Relaxed structures: Ge11C

One point defect at a time was put into Ge11C: Ge vacancy (site 6 of 11); Ge vacancy (site 11 of 11). The perfect cell has 36 atoms. Its lattice was held, and the atoms relaxed.

A neutral Ge vacancy (site 6 of 11) in Ge11C (P3m1), 36-atom cell, relaxed in PBE:
{"group": "P31m", "cell": {"a": 6.825, "c": 19.543}, "sites": [["C", "3c", 0, 0.5422, 0.4715], ["Ge", "1a", 0, 0, 0.209], ["Ge", "1a", 0, 0, 0.3409], ["Ge", "1a", 0, 0, 0.6069], ["Ge", "1a", 0, 0, 0.8512], ["Ge", "1a", 0, 0, 0.9782], ["Ge", "2b", "1/3", "2/3", 0.1965], ["Ge", "2b", "1/3", "2/3", 0.3226], ["Ge", "2b", "1/3", "2/3", 0.5062], ["Ge", "2b", "1/3", "2/3", 0.6352], ["Ge", "2b", "1/3", "2/3", 0.8507], ["Ge", "2b", "1/3", "2/3", 0.9793], ["Ge", "3c", 0, 0.6455, 0.3795], ["Ge", "3c", 0, 0.6679, 0.8033], ["Ge", "3c", 0, 0.6688, 0.0256], ["Ge", "3c", 0, 0.674, 0.1539], ["Ge", "3c", 0, 0.688, 0.6754]]}

A neutral Ge vacancy (site 11 of 11) in Ge11C (P3m1), 36-atom cell, relaxed in PBE:
{"group": "P31m", "cell": {"a": 6.825, "c": 19.543}, "sites": [["C", "1a", 0, 0, 0.4761], ["C", "2b", "1/3", "2/3", 0.4744], ["Ge", "1a", 0, 0, 0.1286], ["Ge", "1a", 0, 0, 0.3726], ["Ge", "1a", 0, 0, 0.6768], ["Ge", "1a", 0, 0, 0.8038], ["Ge", "2b", "1/3", "2/3", 0.0215], ["Ge", "2b", "1/3", "2/3", 0.1497], ["Ge", "2b", "1/3", "2/3", 0.3706], ["Ge", "2b", "1/3", "2/3", 0.6829], ["Ge", "2b", "1/3", "2/3", 0.8122], ["Ge", "3c", 0, 0.2686, 0.9874], ["Ge", "3c", 0, 0.3193, 0.1932], ["Ge", "3c", 0, 0.3255, 0.8579], ["Ge", "3c", 0, 0.3309, 0.3207], ["Ge", "3c", 0, 0.3355, 0.5048], ["Ge", "3c", 0, 0.3369, 0.6343]]}
